Relaxed structures: NaBr

In NaBr, a fraction x of the Na atoms was replaced by Li. Every composition used one cell of 8 atoms with 4 of these sites, and the atoms and the lattice relaxed.

Na3LiBr4 (Pm-3m), unstable to distortion according to a learned potential, relaxed in PBE (VASP):
{"group": "Pm-3m", "cell": {"a": 5.928}, "sites": [["Br", "1b", 0.5, 0.5, 0.5], ["Br", "3d", 0, 0, 0.5], ["Li", "1a", 0, 0, 0], ["Na", "3c", 0, 0.5, 0.5]]}

Na3LiBr4 (Pm-3m), unstable to distortion according to a learned potential, relaxed in PBE+D3(BJ) (SIESTA):
{"group": "Pm-3m", "cell": {"a": 5.807}, "sites": [["Br", "1b", 0.5, 0.5, 0.5], ["Br", "3d", 0, 0, 0.5], ["Li", "1a", 0, 0, 0], ["Na", "3c", 0, 0.5, 0.5]]}

NaLiBr2 (P4/mmm), relaxed in PBE (VASP):
{"group": "P4/mmm", "cell": {"a": 4.107, "c": 5.805}, "sites": [["Br", "1b", 0, 0, 0.5], ["Br", "1c", 0.5, 0.5, 0], ["Li", "1a", 0, 0, 0], ["Na", "1d", 0.5, 0.5, 0.5]]}

NaLiBr2 (P4/mmm), relaxed in PBE+D3(BJ) (SIESTA):
{"group": "P4/mmm", "cell": {"a": 4.024, "c": 5.689}, "sites": [["Br", "1b", 0, 0, 0.5], ["Br", "1c", 0.5, 0.5, 0], ["Li", "1a", 0, 0, 0], ["Na", "1d", 0.5, 0.5, 0.5]]}

NaLi3Br4 (Pm-3m), relaxed in PBE (VASP):
{"group": "Pm-3m", "cell": {"a": 5.669}, "sites": [["Br", "1a", 0, 0, 0], ["Br", "3c", 0, 0.5, 0.5], ["Li", "3d", 0, 0, 0.5], ["Na", "1b", 0.5, 0.5, 0.5]]}

NaLi3Br4 (Pm-3m), relaxed in PBE+D3(BJ) (SIESTA):
{"group": "Pm-3m", "cell": {"a": 5.558}, "sites": [["Br", "1a", 0, 0, 0], ["Br", "3c", 0, 0.5, 0.5], ["Li", "3d", 0, 0, 0.5], ["Na", "1b", 0.5, 0.5, 0.5]]}

LiBr (Fm-3m), relaxed in PBE+D3(BJ) (SIESTA):
{"group": "Fm-3m", "cell": {"a": 5.402}, "sites": [["Br", "4b", 0, 0, 0.5], ["Li", "4a", 0, 0, 0]]}
